CsLaP2O7 (P4/mmm)

This crystal was derived from CsLaNb2O7 (P4/mmm) by replacing Nb by P.

Method
Structure relaxed by r2SCAN in the program VASP. Relaxed separately: PBE (VASP) and the machine-learned potential SevenNet-l3i5.

Computing times, on virtual CPUs of a shared server
Method | k-points | One run
r2SCAN (VASP) | 9×9×3 | 3.2 min on 2 CPUs
PBE (VASP) | 9×9×3 | 2.2 min on 1 CPU
r2SCAN+rVV10 (VASP) | 9×9×3 | 17 min on 1 CPU
SevenNet-l3i5 | n/a | under 1 s on 1 CPU
One run is the wall time to compute the 11-atom cell from scratch, at fixed geometry with those k-points, plus any analysis of its bands, orbitals and charges, which differs between methods.

A machine-learned potential finds that this structure, once disturbed, distorts and gains at least 496 meV per atom. The density of states is a broadened average over interpolated bands, and can be 20% or more from the value at the Fermi level itself. The formation energy's elemental references include orthorhombic P.

Properties
Property | r2SCAN | PBE | SevenNet-l3i5
Formation energy (eV/atom) | −2.303 | −2.075 | −2.073
Volume per atom (Å³) | 12.37 | 12.79 | 12.54
Density of states within 0.4 eV of E_F (states/eV per atom) | 0.04 | 0.07 | n/a

It has no band gap in r2SCAN, and the states at the Fermi level are mainly O p.

Stability
At 0 K, SevenNet-l3i5 finds it unstable, with imaginary vibration at the zone centre (down to 335i cm⁻¹).

Structure
Tetragonal, P4/mmm (No. 123), with a = 3.389 Å, c = 11.843 Å
O 2h (1/2, 1/2, 0.3438), 4i (0, 1/2, 0.1746), 1c (1/2, 1/2, 0)
P 2h (1/2, 1/2, 0.2182)
Cs 1b (0, 0, 1/2)
La 1a (0, 0, 0)